Relaxed structures: Zr2Rh

In Zr2Rh, every Zr atom was replaced by Hf or Ta. Each began in the structure of Zr2Rh, and the atoms and the lattice relaxed within its symmetry.

Zr2Rh (I4/mcm), relaxed in BLYP (SIESTA):
{"group": "I4/mcm", "cell": {"a": 6.597, "c": 5.72}, "sites": [["Rh", "4a", 0, 0, 0.25], ["Zr", "8h", 0.1638, 0.3362, 0.5]]}

Hf2Rh (I4/mcm), relaxed in BLYP (SIESTA):
{"group": "I4/mcm", "cell": {"a": 6.499, "c": 5.772}, "sites": [["Hf", "8h", 0.1699, 0.3301, 0.5], ["Rh", "4a", 0, 0, 0.25]]}

Ta2Rh (I4/mcm), relaxed in BLYP (SIESTA):
{"group": "I4/mcm", "cell": {"a": 6.37, "c": 5.275}, "sites": [["Rh", "4a", 0, 0, 0.25], ["Ta", "8h", 0.155, 0.345, 0.5]]}

Ta2Rh (I4/mcm), held on the lattice of Zr2Rh, relaxed in r2SCAN (VASP):
{"group": "I4/mcm", "cell": {"a": 6.493, "c": 5.657}, "sites": [["Rh", "4a", 0, 0, 0.25], ["Ta", "8h", 0.1598, 0.3402, 0.5]]}

Ta2Rh (I4/mcm), held on the lattice of Zr2Rh, relaxed in PBEsol (VASP):
{"group": "I4/mcm", "cell": {"a": 6.454, "c": 5.534}, "sites": [["Rh", "4a", 0, 0, 0.25], ["Ta", "8h", 0.1593, 0.3407, 0.5]]}

Ta2Rh (I4/mcm), held on the lattice of Zr2Rh, relaxed in BLYP (SIESTA):
{"group": "I4/mcm", "cell": {"a": 6.594, "c": 5.724}, "sites": [["Rh", "4a", 0, 0, 0.25], ["Ta", "8h", 0.1566, 0.3434, 0.5]]}
